Relaxed structures: Ge4Si9C

One point defect at a time was put into Ge4Si9C: Si vacancy (site 9 of 9); Si-on-Ge antisite (next to 4 Si); Ge vacancy (next to 1 Ge and 3 Si). The perfect cell has 28 atoms. Its lattice was held, and the atoms relaxed.

Ge4Si9C (Cm), relaxed in PBEsol (GPAW):
{"group": "Cm", "cell": {"a": 16.421, "b": 3.774, "c": 9.272, "beta": 111.88}, "sites": [["C", "2a", 0.2151, 0.5, 0.6418], ["Ge", "2a", 0.081, 0.5, 0.2221], ["Ge", "2a", 0.1374, 0, 0.9047], ["Ge", "2a", 0.2773, 0, 0.1202], ["Ge", "2a", 0.3512, 0.5, 0.0613], ["Si", "2a", 0.011, 0, 0.5003], ["Si", "2a", 0.0638, 0.5, 0.9539], ["Si", "2a", 0.1614, 0, 0.6628], ["Si", "2a", 0.2213, 0.5, 0.4379], ["Si", "2a", 0.2909, 0, 0.3864], ["Si", "2a", 0.3342, 0.5, 0.7914], ["Si", "2a", 0.417, 0, 0.7794], ["Si", "2a", 0.44, 0, 0.5453], ["Si", "2a", 0.4988, 0.5, 0.2424]]}

A neutral Si vacancy (site 9 of 9) in Ge4Si9C (Cm), 28-atom cell, relaxed in PBEsol (GPAW):
27
Lattice="0 -7.5471 0 8.2103 -1.8868 0.0008 4.7542 1.8868 8.6046" pbc="T T T"
Si 6.991 -3.77 0.414
Si 7.07 -7.55 0.833
Ge 5.604 -5.669 0.825
Ge 5.583 -1.87 0.757
Si 1.974 -3.876 1.891
Si 8.806 -3.774 1.922
Si 1.978 0.089 1.853
Si 4.393 -5.635 2.911
Si 4.407 -1.903 2.879
C 3.439 -3.747 3.147
C 3.441 -0.026 3.092
Si 7.67 -7.536 3.383
Si 7.606 -3.778 3.922
Si 6.344 -5.724 4.247
Si 6.364 -1.82 4.234
Si 10.834 -1.882 4.836
Si 10.867 -5.667 4.924
Si 9.448 -7.54 5.049
Si 9.515 -3.78 5.292
Si 5.64 -5.688 6.502
Si 5.648 -1.858 6.494
Ge 4.177 0.002 6.708
Ge 4.255 -3.776 6.889
Ge 8.787 0.008 7.443
Ge 8.802 -3.787 7.569
Ge 7.38 -5.671 8.118
Ge 7.396 -1.883 8.14

A neutral Si-on-Ge antisite (next to 4 Si) in Ge4Si9C (Cm), 28-atom cell, relaxed in PBEsol (GPAW):
28
Lattice="0 -7.5471 0 8.2103 -1.8868 0.0008 4.7542 1.8868 8.6046" pbc="T T T"
Si 7 -7.546 0.396
Si 7.012 -3.775 0.356
Ge 5.624 -5.654 0.807
Ge 5.632 -1.893 0.814
Si 2 -3.771 1.796
Si 2.001 -0.003 1.803
Si 8.811 -7.546 1.898
Si 8.8 -3.774 1.894
Si 4.405 -5.657 2.899
Si 4.403 -1.89 2.899
C 3.44 -3.772 3.083
C 3.445 -0.001 3.087
Si 7.631 -7.55 3.916
Si 7.623 -3.77 3.918
Si 6.308 -5.664 4.309
Si 6.302 -1.883 4.306
Si 10.844 -5.66 4.839
Si 10.877 -1.887 4.861
Si 9.532 -7.553 5.285
Si 9.529 -3.768 5.283
Si 5.59 -5.686 6.525
Si 5.591 -1.861 6.524
Ge 4.193 -3.773 6.693
Si 4.206 0 6.691
Ge 8.809 -3.776 7.567
Ge 8.826 0.002 7.571
Ge 7.397 -5.667 8.081
Ge 7.401 -1.88 8.075
